Trigonal RbAgC2N2 from first principles

RbAgC2N2 was modelled from KAuC2N2 (R-3) by replacing K by Rb, then replacing Au by Ag.

PBE: plane-wave DFT (VASP), gave the structure
HSE06@PBE: hybrid DFT (GPAW), at the PBE geometry
PET-OMat-S: machine-learned potential, relaxed for itself

Computing times, on virtual CPUs of a shared server
Method | k-points | One run
PBE (VASP) | 3×3×3 | not given
MS2 (VASP) | 3×3×3 | not given
HSE06@PBE (GPAW) | 2×2×2 | 6.6 min on 8 CPUs
PET-OMat-S | n/a | under 1 s on 1 CPU
One run is the wall time to compute the 18-atom cell from scratch, at fixed geometry with those k-points, plus any analysis of its bands, orbitals and charges, which differs between methods.

The formation energy's elemental references include diamond-cubic C.

data_RbAgC2N2
_symmetry_space_group_name_H-M 'R-3'
_symmetry_Int_Tables_number 148
_cell_length_a 8.011
_cell_length_b 8.011
_cell_length_c 26.836
_cell_angle_alpha 90
_cell_angle_beta 90
_cell_angle_gamma 120
loop_
_atom_site_label
_atom_site_fract_x
_atom_site_fract_y
_atom_site_fract_z
C1 0.3388 0.0688 0.097
N1 0.3411 0.0154 0.0564
Rb1 0 0 0
Rb2 0 0 0.3423
Ag1 0 0.5 0.5

Rb has 6 N at 3.04 to 3.12 Å.

At 0 K, PET-OMat-S finds a vibration that is very soft or unstable.

Property | Method and value
Band gap (eV) | PBE gives 3.40, HSE06@PBE gives 4.68
Formation energy (eV/atom) | PBE gives −0.068, PET-OMat-S gives −0.101
Volume per atom (Å³) | PBE gives 27.62, PET-OMat-S gives 27.81
Bulk modulus (GPa) | PET-OMat-S gives 10
Harmonic-mean electron mass (m_e) | PBE gives 0.928

In PBE the gap is direct; the valence edge is mainly Ag d and Ag s; the conduction edge is mainly N p and Ag p.